Relaxed structures: LiTiRuSb

In LiTiRuSb, every Sb atom was replaced by P, As or Bi. Each began in the structure of LiTiRuSb, and the atoms and the lattice relaxed within its symmetry.

LiTiRuSb (F-43m), relaxed in PBEsol (Quantum ESPRESSO):
{"group": "F-43m", "cell": {"a": 6.206}, "sites": [["Li", "4a", 0, 0, 0], ["Ru", "4b", 0, 0, 0.5], ["Sb", "4d", 0.25, 0.25, 0.75], ["Ti", "4c", 0.25, 0.25, 0.25]]}

LiTiRuSb (F-43m), relaxed in optPBE-vdW (VASP):
{"group": "F-43m", "cell": {"a": 6.295}, "sites": [["Li", "4a", 0, 0, 0], ["Ru", "4b", 0, 0, 0.5], ["Sb", "4d", 0.25, 0.25, 0.75], ["Ti", "4c", 0.25, 0.25, 0.25]]}

LiTiRuSb (F-43m), relaxed in LDA (GPAW):
{"group": "F-43m", "cell": {"a": 6.148}, "sites": [["Li", "4a", 0, 0, 0], ["Ru", "4b", 0, 0, 0.5], ["Sb", "4d", 0.25, 0.25, 0.75], ["Ti", "4c", 0.25, 0.25, 0.25]]}

LiTiRuP (F-43m), relaxed in PBEsol (Quantum ESPRESSO):
{"group": "F-43m", "cell": {"a": 5.83}, "sites": [["Li", "4a", 0, 0, 0], ["P", "4d", 0.25, 0.25, 0.75], ["Ru", "4b", 0, 0, 0.5], ["Ti", "4c", 0.25, 0.25, 0.25]]}

LiTiRuP (F-43m), relaxed in optPBE-vdW (VASP):
{"group": "F-43m", "cell": {"a": 5.915}, "sites": [["Li", "4a", 0, 0, 0], ["P", "4d", 0.25, 0.25, 0.75], ["Ru", "4b", 0, 0, 0.5], ["Ti", "4c", 0.25, 0.25, 0.25]]}

LiTiRuP (F-43m), relaxed in LDA (GPAW):
{"group": "F-43m", "cell": {"a": 5.789}, "sites": [["Li", "4a", 0, 0, 0], ["P", "4d", 0.25, 0.25, 0.75], ["Ru", "4b", 0, 0, 0.5], ["Ti", "4c", 0.25, 0.25, 0.25]]}

LiTiRuAs (F-43m), relaxed in PBEsol (Quantum ESPRESSO):
{"group": "F-43m", "cell": {"a": 5.965}, "sites": [["As", "4d", 0.25, 0.25, 0.75], ["Li", "4a", 0, 0, 0], ["Ru", "4b", 0, 0, 0.5], ["Ti", "4c", 0.25, 0.25, 0.25]]}

LiTiRuAs (F-43m), relaxed in optPBE-vdW (VASP):
{"group": "F-43m", "cell": {"a": 6.058}, "sites": [["As", "4d", 0.25, 0.25, 0.75], ["Li", "4a", 0, 0, 0], ["Ru", "4b", 0, 0, 0.5], ["Ti", "4c", 0.25, 0.25, 0.25]]}

LiTiRuAs (F-43m), relaxed in LDA (GPAW):
{"group": "F-43m", "cell": {"a": 5.919}, "sites": [["As", "4d", 0.25, 0.25, 0.75], ["Li", "4a", 0, 0, 0], ["Ru", "4b", 0, 0, 0.5], ["Ti", "4c", 0.25, 0.25, 0.25]]}

LiTiRuBi (F-43m), relaxed in PBEsol (Quantum ESPRESSO):
{"group": "F-43m", "cell": {"a": 6.337}, "sites": [["Bi", "4d", 0.25, 0.25, 0.75], ["Li", "4a", 0, 0, 0], ["Ru", "4b", 0, 0, 0.5], ["Ti", "4c", 0.25, 0.25, 0.25]]}

LiTiRuBi (F-43m), relaxed in optPBE-vdW (VASP):
{"group": "F-43m", "cell": {"a": 6.429}, "sites": [["Bi", "4d", 0.25, 0.25, 0.75], ["Li", "4a", 0, 0, 0], ["Ru", "4b", 0, 0, 0.5], ["Ti", "4c", 0.25, 0.25, 0.25]]}

LiTiRuBi (F-43m), relaxed in LDA (GPAW):
{"group": "F-43m", "cell": {"a": 6.272}, "sites": [["Bi", "4d", 0.25, 0.25, 0.75], ["Li", "4a", 0, 0, 0], ["Ru", "4b", 0, 0, 0.5], ["Ti", "4c", 0.25, 0.25, 0.25]]}

LiTiRuBi (F-43m), held on the lattice of LiTiRuSb, relaxed in r2SCAN (VASP):
{"group": "F-43m", "cell": {"a": 6.242}, "sites": [["Bi", "4d", 0.25, 0.25, 0.75], ["Li", "4a", 0, 0, 0], ["Ru", "4b", 0, 0, 0.5], ["Ti", "4c", 0.25, 0.25, 0.25]]}

LiTiRuBi (F-43m), held on the lattice of LiTiRuSb, relaxed in PBEsol (Quantum ESPRESSO):
{"group": "F-43m", "cell": {"a": 6.206}, "sites": [["Bi", "4d", 0.25, 0.25, 0.75], ["Li", "4a", 0, 0, 0], ["Ru", "4b", 0, 0, 0.5], ["Ti", "4c", 0.25, 0.25, 0.25]]}

LiTiRuBi (F-43m), held on the lattice of LiTiRuSb, relaxed in optPBE-vdW (VASP):
{"group": "F-43m", "cell": {"a": 6.295}, "sites": [["Bi", "4d", 0.25, 0.25, 0.75], ["Li", "4a", 0, 0, 0], ["Ru", "4b", 0, 0, 0.5], ["Ti", "4c", 0.25, 0.25, 0.25]]}

LiTiRuBi (F-43m), held on the lattice of LiTiRuSb, relaxed in LDA (GPAW):
{"group": "F-43m", "cell": {"a": 6.148}, "sites": [["Bi", "4d", 0.25, 0.25, 0.75], ["Li", "4a", 0, 0, 0], ["Ru", "4b", 0, 0, 0.5], ["Ti", "4c", 0.25, 0.25, 0.25]]}
